Crystal record: Y2CoNiB2N2 (P-4m2)

The starting structure is a calculated one from the Open Quantum Materials Database.

The geometry is from r2SCAN (our DFT code, 500 eV cutoff) under symmetry constraints. Values from PBEsol (our DFT code) and the machine-learned potential MACE-MPA-0 follow a separate relaxation.

Computing times, on virtual CPUs of a shared AMD EPYC server
Method | k-points | One run
r2SCAN (our DFT code) | 12×12×6 | 72 s on 1 CPU
PBEsol (our DFT code) | 12×12×6 | 68 s on 1 CPU
TPSS (VASP) | 12×12×6 | not given
HLE17 (VASP) | 12×12×6 | not given
HSE06 (our DFT code) | 10×10×5 | 2.7 min on 6 CPUs
HISS (our DFT code) | 10×10×5 | 72 s on 6 CPUs
MACE-MPA-0 | n/a | under 1 s on 1 CPU
PBEsol+DMFT (w2dynamics) | 14×14×6 | not given
One run is the wall time to compute the 8-atom cell from scratch, at fixed geometry with those k-points, plus any analysis of its bands, orbitals and charges, which differs between methods. DMFT's k-points and times are for primitive cells, which can have fewer atoms, and one run covers its bands and all the iterations of its loop.

The properties listed below are for a state with no moment on Co or Ni. The resistivity is only the part that phonons cause in a perfect, ordered crystal, by the Boltzmann equation with harmonic phonons and no thermal expansion. In tests, half of 74 compounds measured 1.1 to 2 times r2SCAN's value, or 1.2 to 2.1 times PBEsol's, in part from their defects. A quarter measured more, carbides often several times as much, and a few about a third less than was computed. The mean over directions is the inverse of the mean conductivity, and is near a polycrystal's value.

data_Y2CoNiB2N2
_symmetry_space_group_name_H-M 'P-4m2'
_symmetry_Int_Tables_number 115
_cell_length_a 3.47
_cell_length_b 3.47
_cell_length_c 7.47
_cell_angle_alpha 90
_cell_angle_beta 90
_cell_angle_gamma 90
loop_
_atom_site_label
_atom_site_fract_x
_atom_site_fract_y
_atom_site_fract_z
B1 0.5 0 0.1532
N1 0.5 0 0.3526
Co1 0 0 0
Ni1 0.5 0.5 0
Y1 0 0.5 0.3316

Method | Formation energy (eV/atom) | Volume per atom (Å³) | Resistivity from phonons at 300 K (mean over directions), in μΩ cm | Bulk modulus (GPa)
r2SCAN | −1.198 | 11.24 | 27.8 | n/a
PBEsol | −1.205 | 11.04 | 21.0 | 204
MACE-MPA-0 | −1.127 | 11.35 | n/a | 183

It has no band gap in r2SCAN. It has none in HSE06 or HISS either. Dynamical mean-field theory (PBEsol+DMFT in w2dynamics; U = 8.1 eV and J = 0.88 eV on Co d; U = 8.9 eV and J = 0.93 eV on Ni d; a static U of 6 eV on N p) describes the paramagnet at 600 K. Such results depend on U and J, and some true Mott insulators stay metals. The paramagnet is a Fermi liquid. It has a mass enhancement of 1.2 and no large unscreened d moment.

At 0 K, r2SCAN finds no imaginary vibration in a supercell of 256 atoms.